Trigonal Cd3SnZnSe5 from first principles

The starting structure is that of CdSe (Fm-3m), with 1/5 of the Cd replaced by Zn and 1/5 of the Cd replaced by Sn in one ordered arrangement.

Method
We optimised the atoms and lattice with plane-wave r2SCAN in VASP, keeping the symmetry. For comparison we relaxed it with PBEsol (VASP), the machine-learned potential PET-OMAD-S and BEEF-vdW (VASP).

Computing times, on virtual CPUs of a shared Intel Xeon server
Method | k-points | One run
r2SCAN (VASP) | 9×9×9 | 4.1 min on 16 CPUs
PBEsol (VASP) | 9×9×9 | 4.3 min on 2 CPUs
BEEF-vdW (VASP) | 9×9×9 | 3.3 min on 4 CPUs
HSE06 (VASP) | 8×8×8 | 2 h on 16 CPUs
PET-OMAD-S | n/a | under 1 s on 1 CPU
One run is the wall time to compute the 10-atom cell from scratch, at fixed geometry with those k-points, plus any analysis of its bands, orbitals and charges, which differs between methods. HSE06 (VASP) takes its exact exchange from every second k-point along each axis.

A machine-learned potential finds that this structure, once disturbed, distorts and gains at least 49 meV per atom. BEEF-vdW is a GGA with nonlocal correlation for dispersion forces, fitted with surface chemistry in mind. The density of states is a broadened average over interpolated bands, and can be 20% or more from the value at the Fermi level itself.

Structure
Trigonal, R3m (No. 160, hexagonal axes), with a = 4.009 Å, c = 49.400 Å
Zn 3a (0, 0, 0.5988)
Se 3a (0, 0, 0.2958), 3a (0, 0, 0.9036), 3a (0, 0, 0.5025), 3a (0, 0, 0.1028), 3a (0, 0, 0.6960)
Cd 3a (0, 0, 0.9950), 3a (0, 0, 0.2030), 3a (0, 0, 0.8033)
Sn 3a (0, 0, 0.3992)

Stability
At 0 K, PET-OMAD-S finds it unstable against strain.

Properties
Formation energy (eV/atom): r2SCAN gives −0.565, PBEsol gives −0.451, PET-OMAD-S gives −0.444, BEEF-vdW gives −0.460
Volume per atom (Å³): r2SCAN gives 22.93, PBEsol gives 22.23, PET-OMAD-S gives 22.22, BEEF-vdW gives 24.23
Density of states at E_F (states/eV per atom): r2SCAN gives 0.12, PBEsol gives 0.13, BEEF-vdW gives 0.14

It has no band gap in r2SCAN. It has none in HSE06 either.